Relaxed structures: AgCrSeTe

Films of AgCrSeTe with (11-20) faces were cut to different thicknesses. Each has the bulk's composition, and bare surfaces. Indices refer to the conventional cell of the ordered crystal (R3m). The in-plane lattice was held at the bulk's, and all atoms relaxed.

AgCrSeTe (R3m), spin-polarized, relaxed in PBEsol (VASP):
{"group": "R3m", "cell": {"a": 4.308, "c": 19.566}, "sites": [["Ag", "3a", 0, 0, 0.487], ["Cr", "3a", 0, 0, 0.0076], ["Se", "3a", 0, 0, 0.1256], ["Te", "3a", 0, 0, 0.6298]]}

The (11-20) surface of AgCrSeTe (R3m), 4.3 Å film, spin-polarized, relaxed in PBEsol (VASP):
8
Lattice="6.9821 -0.0016 0 -2.6553 6.9715 0 0 0 15.1515" pbc="T T F"
Se 3.34 2.501 5.952
Te -1.132 5.766 6.843
Cr 5.124 3.339 7.22
Ag 3.731 0.59 7.491
Ag 2.403 4.075 7.66
Cr 3.797 6.825 7.931
Te 0.196 2.28 8.308
Se 2.013 5.987 9.2

The (11-20) surface of AgCrSeTe (R3m), 6.5 Å film, spin-polarized, relaxed in PBEsol (VASP):
12
Lattice="6.9821 -0.0016 0 -2.6553 6.9715 0 0 0 17.3031" pbc="T T F"
Se 3.213 2.694 6.126
Te -1.34 6.088 6.691
Ag 3.854 0.528 7.19
Cr 5.096 3.613 7.174
Te -0.079 2.376 8.652
Ag 2.714 2.933 8.652
Se 2.106 5.66 8.652
Cr 4.147 6.745 8.652
Ag 3.854 0.528 10.113
Cr 5.096 3.613 10.129
Te -1.34 6.088 10.612
Se 3.213 2.694 11.177

The (11-20) surface of AgCrSeTe (R3m), 8.6 Å film, spin-polarized, relaxed in PBEsol (VASP):
16
Lattice="6.9821 -0.0016 0 -2.6553 6.9715 0 0 0 19.4546" pbc="T T F"
Se 3.803 2.747 6.457
Te -1.246 6.169 6.723
Ag 3.964 0.388 7.313
Cr 4.538 4.268 8.145
Cr 6.768 0.147 8.41
Ag 2.309 2.455 8.512
Se 2.352 5.529 8.656
Te -0.362 2.689 8.912
Te -1.69 6.175 10.543
Se 3.679 2.043 10.798
Ag 0.982 5.941 10.943
Cr 5.44 3.633 11.044
Cr 5.866 0.782 11.31
Ag 2.636 3.874 12.142
Te 0.081 2.683 12.732
Se 2.476 6.233 12.998
